Relaxed structures: HfS2

The amount of Ti in a sheet of HfS2 was varied, by putting it in place of one Hf atom in cells of 48, 27 and 12 atoms. In each cell the atoms and the in-plane lattice relaxed.

A sheet of HfS2, relaxed in HSE06 (our DFT code):
3
Lattice="1.8245 -3.1601 0 1.8245 3.1601 0 0 0 15.9041" pbc="T T F"
S 1.825 1.053 6.519
Hf 0 0 7.952
S 1.825 -1.053 9.385

A sheet of HfS2, relaxed in WC (ABINIT):
3
Lattice="1.8014 -3.1201 0 1.8014 3.1201 0 0 0 15.9041" pbc="T T F"
S 1.801 1.04 6.51
Hf 0 0 7.952
S 1.801 -1.04 9.394

A sheet of HfS2, relaxed in r2SCAN+SOC (our DFT code):
3
Lattice="1.8232 -3.1578 0 1.8232 3.1578 0 0 0 15.9041" pbc="T T F"
S 1.823 1.053 6.52
Hf 0 0 7.952
S 1.823 -1.053 9.384

A sheet of HfS2, relaxed in sX-LDA (VASP):
3
Lattice="1.7831 -3.0884 0 1.7831 3.0884 0 0 0 15.9041" pbc="T T F"
S 1.783 1.029 6.532
Hf 0 0 7.952
S 1.783 -1.029 9.373

A sheet of HfS2, relaxed in rev-vdW-DF2 (CP2K):
3
Lattice="1.8066 -3.1291 0 1.8066 3.1291 0 0 0 15.9041" pbc="T T F"
S 1.807 1.043 6.497
Hf 0 0 7.952
S 1.807 -1.043 9.407

Ti substituting for Hf in a sheet of HfS2, 6.25% Ti, relaxed in HSE06 (our DFT code):
48
Lattice="7.2713 -12.5942 0 7.2713 12.5942 0 0 0 15.9041" pbc="T T F"
S 7.271 -8.402 6.517
S 5.455 -5.246 6.523
S 9.087 -5.246 6.523
S 3.631 -2.096 6.517
S 7.271 -2.101 6.523
S 10.912 -2.096 6.517
S 1.739 1.004 6.548
S 5.44 1.042 6.513
S 9.102 1.042 6.513
S 12.803 1.004 6.548
S 3.622 4.19 6.513
S 7.271 4.198 6.506
S 10.92 4.19 6.513
S 5.453 7.362 6.513
S 9.089 7.362 6.513
S 7.271 10.586 6.548
Hf 5.448 3.146 7.94
Hf 9.094 3.146 7.94
Hf 7.271 6.303 7.94
Hf 5.468 -9.471 7.952
Hf 3.636 -6.297 7.952
Hf 7.271 -6.303 7.964
Hf 1.803 -3.123 7.952
Hf 5.448 -3.146 7.964
Hf 9.094 -3.146 7.964
Ti 0 0 7.952
Hf 3.606 0 7.952
Hf 7.271 0 7.952
Hf 10.936 0 7.952
Hf 1.803 3.123 7.952
Hf 3.636 6.297 7.952
Hf 5.468 9.471 7.952
S 7.271 -10.586 9.356
S 5.453 -7.362 9.391
S 9.089 -7.362 9.391
S 3.622 -4.19 9.391
S 7.271 -4.198 9.398
S 10.92 -4.19 9.391
S 1.739 -1.004 9.356
S 5.44 -1.042 9.391
S 9.102 -1.042 9.391
S 12.803 -1.004 9.356
S 3.631 2.096 9.388
S 7.271 2.101 9.381
S 10.912 2.096 9.388
S 5.455 5.246 9.381
S 9.087 5.246 9.381
S 7.271 8.402 9.388

Ti substituting for Hf in a sheet of HfS2, 6.25% Ti, relaxed in PBEsol (our DFT code):
48
Lattice="7.1693 -12.4176 0 7.1693 12.4176 0 0 0 15.9041" pbc="T T F"
S 7.169 -8.284 6.503
S 5.379 -5.173 6.509
S 8.96 -5.173 6.509
S 3.579 -2.067 6.503
S 7.169 -2.072 6.509
S 10.759 -2.067 6.503
S 1.72 0.993 6.535
S 5.365 1.027 6.501
S 8.974 1.027 6.501
S 12.618 0.993 6.535
S 3.572 4.132 6.501
S 7.169 4.139 6.497
S 10.767 4.132 6.501
S 5.377 7.258 6.501
S 8.962 7.258 6.501
S 7.169 10.431 6.535
Hf 5.372 3.101 7.942
Hf 8.967 3.101 7.942
Hf 7.169 6.215 7.942
Hf 5.391 -9.338 7.952
Hf 3.585 -6.209 7.952
Hf 7.169 -6.215 7.962
Hf 1.778 -3.08 7.952
Hf 5.372 -3.101 7.962
Hf 8.967 -3.101 7.962
Ti 0 0 7.952
Hf 3.556 0 7.952
Hf 7.169 0 7.952
Hf 10.782 0 7.952
Hf 1.778 3.08 7.952
Hf 3.585 6.209 7.952
Hf 5.391 9.338 7.952
S 7.169 -10.431 9.369
S 5.377 -7.258 9.403
S 8.962 -7.258 9.403
S 3.572 -4.132 9.403
S 7.169 -4.139 9.407
S 10.767 -4.132 9.403
S 1.72 -0.993 9.369
S 5.365 -1.027 9.403
S 8.974 -1.027 9.403
S 12.618 -0.993 9.369
S 3.579 2.067 9.401
S 7.169 2.072 9.395
S 10.759 2.067 9.401
S 5.379 5.173 9.395
S 8.96 5.173 9.395
S 7.169 8.284 9.401

Ti substituting for Hf in a sheet of HfS2, 6.25% Ti, relaxed in r2SCAN (our DFT code):
48
Lattice="7.2733 -12.5977 0 7.2733 12.5977 0 0 0 15.9041" pbc="T T F"
S 7.273 -8.404 6.518
S 5.457 -5.248 6.524
S 9.09 -5.248 6.524
S 3.632 -2.097 6.518
S 7.273 -2.102 6.524
S 10.915 -2.097 6.518
S 1.749 1.01 6.547
S 5.443 1.043 6.515
S 9.104 1.043 6.515
S 12.797 1.01 6.547
S 3.625 4.192 6.515
S 7.273 4.199 6.51
S 10.922 4.192 6.515
S 5.455 7.362 6.515
S 9.091 7.362 6.515
S 7.273 10.578 6.547
Hf 5.45 3.147 7.942
Hf 9.096 3.147 7.942
Hf 7.273 6.304 7.942
Hf 5.469 -9.472 7.952
Hf 3.637 -6.299 7.952
Hf 7.273 -6.304 7.962
Hf 1.805 -3.126 7.952
Hf 5.45 -3.147 7.962
Hf 9.096 -3.147 7.962
Ti 0 0 7.952
Hf 3.609 0 7.952
Hf 7.273 0 7.952
Hf 10.937 0 7.952
Hf 1.805 3.126 7.952
Hf 3.637 6.299 7.952
Hf 5.469 9.472 7.952
S 7.273 -10.578 9.357
S 5.455 -7.362 9.389
S 9.091 -7.362 9.389
S 3.625 -4.192 9.389
S 7.273 -4.199 9.395
S 10.922 -4.192 9.389
S 1.749 -1.01 9.357
S 5.443 -1.043 9.389
S 9.104 -1.043 9.389
S 12.797 -1.01 9.357
S 3.632 2.097 9.386
S 7.273 2.102 9.381
S 10.915 2.097 9.386
S 5.457 5.248 9.381
S 9.09 5.248 9.381
S 7.273 8.404 9.386

Ti substituting for Hf in a sheet of HfS2, 6.25% Ti, relaxed in r2SCAN+SOC (our DFT code):
48
Lattice="7.2685 -12.5893 0 7.2685 12.5893 0 0 0 15.9041" pbc="T T F"
S 7.268 -8.399 6.518
S 5.453 -5.245 6.524
S 9.084 -5.245 6.524
S 3.629 -2.095 6.518
S 7.268 -2.1 6.524
S 10.908 -2.095 6.518
S 1.749 1.01 6.547
S 5.44 1.043 6.515
S 9.097 1.043 6.515
S 12.788 1.01 6.547
S 3.623 4.19 6.515
S 7.268 4.196 6.51
S 10.914 4.19 6.515
S 5.452 7.357 6.515
S 9.085 7.357 6.515
S 7.268 10.57 6.547
Hf 5.447 3.145 7.942
Hf 9.09 3.145 7.942
Hf 7.268 6.3 7.942
Hf 5.465 -9.465 7.952
Hf 3.634 -6.295 7.952
Hf 7.268 -6.3 7.962
Hf 1.804 -3.124 7.952
Hf 5.447 -3.145 7.962
Hf 9.09 -3.145 7.962
Ti 0 0 7.952
Hf 3.607 0 7.952
Hf 7.268 0 7.952
Hf 10.93 0 7.952
Hf 1.804 3.124 7.952
Hf 3.634 6.295 7.952
Hf 5.465 9.465 7.952
S 7.268 -10.57 9.357
S 5.452 -7.357 9.389
S 9.085 -7.357 9.389
S 3.623 -4.19 9.389
S 7.268 -4.196 9.394
S 10.914 -4.19 9.389
S 1.749 -1.01 9.357
S 5.44 -1.043 9.389
S 9.097 -1.043 9.389
S 12.788 -1.01 9.357
S 3.629 2.095 9.386
S 7.268 2.1 9.381
S 10.908 2.095 9.386
S 5.453 5.245 9.381
S 9.084 5.245 9.381
S 7.268 8.399 9.386

Ti substituting for Hf in a sheet of HfS2, 6.25% Ti, relaxed in sX-LDA (VASP):
48
Lattice="7.1175 -12.3278 0 7.1175 12.3278 0 0 0 15.9041" pbc="T T F"
S 7.117 -8.222 6.532
S 5.341 -5.135 6.538
S 8.894 -5.135 6.538
S 3.556 -2.053 6.532
S 7.117 -2.058 6.538
S 10.679 -2.053 6.532
S 5.327 1.019 6.526
S 8.908 1.019 6.526
S 3.546 4.104 6.526
S 7.117 4.109 6.52
S 10.689 4.104 6.526
S 5.337 7.205 6.526
S 8.898 7.205 6.526
S 1.713 0.989 6.557
S 12.522 0.989 6.557
S 7.117 10.35 6.557
Hf 5.334 3.079 7.939
Hf 8.901 3.079 7.939
Hf 7.117 6.169 7.939
Hf 5.351 -9.267 7.952
Hf 3.559 -6.164 7.952
Hf 7.117 -6.169 7.965
Hf 1.767 -3.06 7.952
Hf 5.334 -3.079 7.965
Hf 8.901 -3.079 7.965
Ti 0 0 7.952
Hf 3.534 0 7.952
Hf 7.117 0 7.952
Hf 10.701 0 7.952
Hf 1.767 3.06 7.952
Hf 3.559 6.164 7.952
Hf 5.351 9.267 7.952
S 7.117 -10.35 9.347
S 1.713 -0.989 9.347
S 12.522 -0.989 9.347
S 5.337 -7.205 9.378
S 8.898 -7.205 9.378
S 3.546 -4.104 9.378
S 7.117 -4.109 9.384
S 10.689 -4.104 9.378
S 5.327 -1.019 9.378
S 8.908 -1.019 9.378
S 3.556 2.053 9.373
S 7.117 2.058 9.367
S 10.679 2.053 9.373
S 5.341 5.135 9.367
S 8.894 5.135 9.367
S 7.117 8.222 9.373

Ti substituting for Hf in a sheet of HfS2, 6.25% Ti, relaxed in rev-vdW-DF2 (CP2K):
48
Lattice="7.2031 -12.4761 0 7.2031 12.4761 0 0 0 15.9041" pbc="T T F"
S 7.203 -8.32 6.496
S 5.405 -5.197 6.503
S 9.001 -5.197 6.503
S 3.599 -2.078 6.496
S 7.203 -2.083 6.503
S 10.807 -2.078 6.496
S 1.737 1.003 6.525
S 5.392 1.032 6.491
S 9.014 1.032 6.491
S 12.669 1.003 6.525
S 3.59 4.154 6.491
S 7.203 4.159 6.484
S 10.816 4.154 6.491
S 5.401 7.29 6.491
S 9.005 7.29 6.491
S 7.203 10.47 6.525
Hf 5.398 3.116 7.939
Hf 9.008 3.116 7.939
Hf 7.203 6.243 7.939
Hf 5.414 -9.377 7.952
Hf 3.602 -6.238 7.952
Hf 7.203 -6.243 7.966
Hf 1.789 -3.099 7.952
Hf 5.398 -3.116 7.966
Hf 9.008 -3.116 7.966
Ti 0 0 7.952
Hf 3.578 0 7.952
Hf 7.203 0 7.952
Hf 10.828 0 7.952
Hf 1.789 3.099 7.952
Hf 3.602 6.238 7.952
Hf 5.414 9.377 7.952
S 7.203 -10.47 9.379
S 5.401 -7.29 9.413
S 9.005 -7.29 9.413
S 3.59 -4.154 9.413
S 7.203 -4.159 9.42
S 10.816 -4.154 9.413
S 1.737 -1.003 9.379
S 5.392 -1.032 9.413
S 9.014 -1.032 9.413
S 12.669 -1.003 9.379
S 3.599 2.078 9.408
S 7.203 2.083 9.401
S 10.807 2.078 9.408
S 5.405 5.197 9.401
S 9.001 5.197 9.401
S 7.203 8.32 9.408

Ti substituting for Hf in a sheet of HfS2, 11.1% Ti, relaxed in HSE06 (our DFT code):
27
Lattice="5.437 -9.4171 0 5.437 9.4171 0 0 0 15.9041" pbc="T T F"
S 5.437 -5.231 6.516
S 3.625 -2.093 6.516
S 7.249 -2.093 6.516
S 1.738 1.003 6.547
S 5.437 1.037 6.507
S 9.136 1.003 6.547
S 3.617 4.19 6.507
S 7.257 4.19 6.507
S 5.437 7.411 6.547
Hf 5.437 3.139 7.931
Hf 3.636 -6.297 7.952
Hf 1.801 -3.12 7.952
Hf 5.437 -3.139 7.973
Ti 0 0 7.952
Hf 3.603 0 7.952
Hf 7.271 0 7.952
Hf 1.801 3.12 7.952
Hf 3.636 6.297 7.952
S 5.437 -7.411 9.357
S 3.617 -4.19 9.397
S 7.257 -4.19 9.397
S 1.738 -1.003 9.357
S 5.437 -1.037 9.397
S 9.136 -1.003 9.357
S 3.625 2.093 9.388
S 7.249 2.093 9.388
S 5.437 5.231 9.388

Ti substituting for Hf in a sheet of HfS2, 11.1% Ti, relaxed in PBEsol (our DFT code):
27
Lattice="5.3605 -9.2847 0 5.3605 9.2847 0 0 0 15.9041" pbc="T T F"
S 5.361 -5.159 6.502
S 3.573 -2.063 6.502
S 7.148 -2.063 6.502
S 1.719 0.992 6.533
S 5.361 1.023 6.496
S 9.003 0.992 6.533
S 3.566 4.131 6.496
S 7.155 4.131 6.496
S 5.361 7.3 6.533
Hf 5.361 3.095 7.935
Hf 3.584 -6.208 7.952
Hf 1.776 -3.077 7.952
Hf 5.361 -3.095 7.969
Ti 0 0 7.952
Hf 3.552 0 7.952
Hf 7.169 0 7.952
Hf 1.776 3.077 7.952
Hf 3.584 6.208 7.952
S 5.361 -7.3 9.371
S 3.566 -4.131 9.408
S 7.155 -4.131 9.408
S 1.719 -0.992 9.371
S 5.361 -1.023 9.408
S 9.003 -0.992 9.371
S 3.573 2.063 9.402
S 7.148 2.063 9.402
S 5.361 5.159 9.402

Ti substituting for Hf in a sheet of HfS2, 11.1% Ti, relaxed in r2SCAN (our DFT code):
27
Lattice="5.4397 -9.4218 0 5.4397 9.4218 0 0 0 15.9041" pbc="T T F"
S 5.44 -5.235 6.517
S 3.626 -2.094 6.517
S 7.253 -2.094 6.517
S 1.748 1.009 6.546
S 5.44 1.039 6.51
S 9.131 1.009 6.546
S 3.62 4.191 6.51
S 7.26 4.191 6.51
S 5.44 7.403 6.546
Hf 5.44 3.141 7.933
Hf 3.637 -6.299 7.952
Hf 1.803 -3.123 7.952
Hf 5.44 -3.141 7.971
Ti 0 0 7.952
Hf 3.606 0 7.952
Hf 7.273 0 7.952
Hf 1.803 3.123 7.952
Hf 3.637 6.299 7.952
S 5.44 -7.403 9.359
S 3.62 -4.191 9.394
S 7.26 -4.191 9.394
S 1.748 -1.009 9.359
S 5.44 -1.039 9.394
S 9.131 -1.009 9.359
S 3.626 2.094 9.387
S 7.253 2.094 9.387
S 5.44 5.235 9.387

Ti substituting for Hf in a sheet of HfS2, 11.1% Ti, relaxed in r2SCAN+SOC (our DFT code):
27
Lattice="5.4362 -9.4158 0 5.4362 9.4158 0 0 0 15.9041" pbc="T T F"
S 5.436 -5.231 6.518
S 3.624 -2.092 6.518
S 7.249 -2.092 6.518
S 1.748 1.009 6.546
S 5.436 1.038 6.51
S 9.125 1.009 6.546
S 3.617 4.189 6.51
S 7.255 4.189 6.51
S 5.436 7.398 6.546
Hf 5.436 3.139 7.934
Hf 3.634 -6.295 7.952
Hf 1.802 -3.121 7.952
Hf 5.436 -3.139 7.971
Ti 0 0 7.952
Hf 3.604 0 7.952
Hf 7.268 0 7.952
Hf 1.802 3.121 7.952
Hf 3.634 6.295 7.952
S 5.436 -7.398 9.359
S 3.617 -4.189 9.394
S 7.255 -4.189 9.394
S 1.748 -1.009 9.359
S 5.436 -1.038 9.394
S 9.125 -1.009 9.359
S 3.624 2.092 9.387
S 7.249 2.092 9.387
S 5.436 5.231 9.387

Ti substituting for Hf in a sheet of HfS2, 11.1% Ti, relaxed in sX-LDA (VASP):
27
Lattice="5.3172 -9.2096 0 5.3172 9.2096 0 0 0 15.9041" pbc="T T F"
S 5.317 -5.114 6.529
S 3.547 -2.048 6.529
S 7.088 -2.048 6.529
S 5.317 1.013 6.519
S 3.536 4.098 6.519
S 7.098 4.098 6.519
S 1.708 0.986 6.553
S 8.926 0.986 6.553
S 5.317 7.237 6.553
Hf 5.317 3.07 7.93
Hf 3.554 -6.156 7.952
Hf 1.763 -3.054 7.952
Hf 5.317 -3.07 7.974
Ti 0 0 7.952
Hf 3.526 0 7.952
Hf 7.108 0 7.952
Hf 1.763 3.054 7.952
Hf 3.554 6.156 7.952
S 5.317 -7.237 9.351
S 3.536 -4.098 9.385
S 7.098 -4.098 9.385
S 1.708 -0.986 9.351
S 5.317 -1.013 9.385
S 8.926 -0.986 9.351
S 3.547 2.048 9.375
S 7.088 2.048 9.375
S 5.317 5.114 9.375

Ti substituting for Hf in a sheet of HfS2, 11.1% Ti, relaxed in rev-vdW-DF2 (CP2K):
27
Lattice="5.3873 -9.3312 0 5.3873 9.3312 0 0 0 15.9041" pbc="T T F"
S 5.387 -5.181 6.497
S 3.594 -2.075 6.497
S 7.181 -2.075 6.497
S 1.734 1.001 6.522
S 5.387 1.026 6.485
S 9.04 1.001 6.522
S 3.582 4.152 6.485
S 7.192 4.152 6.485
S 5.387 7.328 6.522
Hf 5.387 3.11 7.924
Hf 3.602 -6.239 7.952
Hf 1.786 -3.093 7.952
Hf 5.387 -3.11 7.98
Ti 0 0 7.952
Hf 3.571 0 7.952
Hf 7.204 0 7.952
Hf 1.786 3.093 7.952
Hf 3.602 6.239 7.952
S 5.387 -7.328 9.382
S 3.582 -4.152 9.419
S 7.192 -4.152 9.419
S 1.734 -1.001 9.382
S 5.387 -1.026 9.419
S 9.04 -1.001 9.382
S 3.594 2.075 9.407
S 7.181 2.075 9.407
S 5.387 5.181 9.407

Ti substituting for Hf in a sheet of HfS2, 25% Ti, relaxed in HSE06 (our DFT code):
12
Lattice="3.5942 -6.2253 0 3.5942 6.2253 0 0 0 15.9041" pbc="T T F"
S 3.594 -2.075 6.498
S 1.734 1.001 6.539
S 5.455 1.001 6.539
S 3.594 4.223 6.539
Hf 1.797 -3.113 7.952
Ti 0 0 7.952
Hf 3.594 0 7.952
Hf 1.797 3.113 7.952
S 3.594 -4.223 9.365
S 1.734 -1.001 9.365
S 5.455 -1.001 9.365
S 3.594 2.075 9.406

Ti substituting for Hf in a sheet of HfS2, 25% Ti, relaxed in PBEsol (our DFT code):
12
Lattice="3.5446 -6.1395 0 3.5446 6.1395 0 0 0 15.9041" pbc="T T F"
S 3.545 -2.046 6.484
S 1.714 0.99 6.527
S 5.375 0.99 6.527
S 3.545 4.16 6.527
Hf 1.772 -3.07 7.952
Ti 0 0 7.952
Hf 3.545 0 7.952
Hf 1.772 3.07 7.952
S 3.545 -4.16 9.378
S 1.714 -0.99 9.378
S 5.375 -0.99 9.378
S 3.545 2.046 9.42

Ti substituting for Hf in a sheet of HfS2, 25% Ti, relaxed in r2SCAN (our DFT code):
12
Lattice="3.598 -6.232 0 3.598 6.232 0 0 0 15.9041" pbc="T T F"
S 3.598 -2.077 6.501
S 1.744 1.007 6.539
S 5.452 1.007 6.539
S 3.598 4.218 6.539
Hf 1.799 -3.116 7.952
Ti 0 0 7.952
Hf 3.598 0 7.952
Hf 1.799 3.116 7.952
S 3.598 -4.218 9.365
S 1.744 -1.007 9.365
S 5.452 -1.007 9.365
S 3.598 2.077 9.404

Ti substituting for Hf in a sheet of HfS2, 25% Ti, relaxed in WC (ABINIT):
12
Lattice="3.552 -6.1522 0 3.552 6.1522 0 0 0 15.9041" pbc="T T F"
S 3.552 -2.051 6.488
S 1.72 0.993 6.529
S 5.384 0.993 6.529
S 3.552 4.166 6.529
Hf 1.776 -3.076 7.952
Ti 0 0 7.952
Hf 3.552 0 7.952
Hf 1.776 3.076 7.952
S 3.552 -4.166 9.375
S 1.72 -0.993 9.375
S 5.384 -0.993 9.375
S 3.552 2.051 9.417

Ti substituting for Hf in a sheet of HfS2, 25% Ti, relaxed in r2SCAN+SOC (our DFT code):
12
Lattice="3.5963 -6.2289 0 3.5963 6.2289 0 0 0 15.9041" pbc="T T F"
S 3.596 -2.076 6.501
S 1.744 1.007 6.539
S 5.449 1.007 6.539
S 3.596 4.216 6.539
Hf 1.798 -3.114 7.952
Ti 0 0 7.952
Hf 3.596 0 7.952
Hf 1.798 3.114 7.952
S 3.596 -4.216 9.365
S 1.744 -1.007 9.365
S 5.449 -1.007 9.365
S 3.596 2.076 9.403

Ti substituting for Hf in a sheet of HfS2, 25% Ti, relaxed in sX-LDA (VASP):
12
Lattice="3.52 -6.0968 0 3.52 6.0968 0 0 0 15.9041" pbc="T T F"
S 3.52 -2.032 6.514
S 1.705 0.984 6.548
S 5.335 0.984 6.548
S 3.52 4.128 6.548
Hf 1.76 -3.048 7.952
Ti 0 0 7.952
Hf 3.52 0 7.952
Hf 1.76 3.048 7.952
S 3.52 -4.128 9.356
S 1.705 -0.984 9.356
S 5.335 -0.984 9.356
S 3.52 2.032 9.39

Ti substituting for Hf in a sheet of HfS2, 25% Ti, relaxed in rev-vdW-DF2 (CP2K):
12
Lattice="3.5648 -6.1744 0 3.5648 6.1744 0 0 0 15.9041" pbc="T T F"
S 3.565 -2.058 6.477
S 1.731 0.999 6.516
S 5.399 0.999 6.516
S 3.565 4.176 6.516
Hf 1.782 -3.087 7.952
Ti 0 0 7.952
Hf 3.565 0 7.952
Hf 1.782 3.087 7.952
S 3.565 -4.176 9.388
S 1.731 -0.999 9.388
S 5.399 -0.999 9.388
S 3.565 2.058 9.427
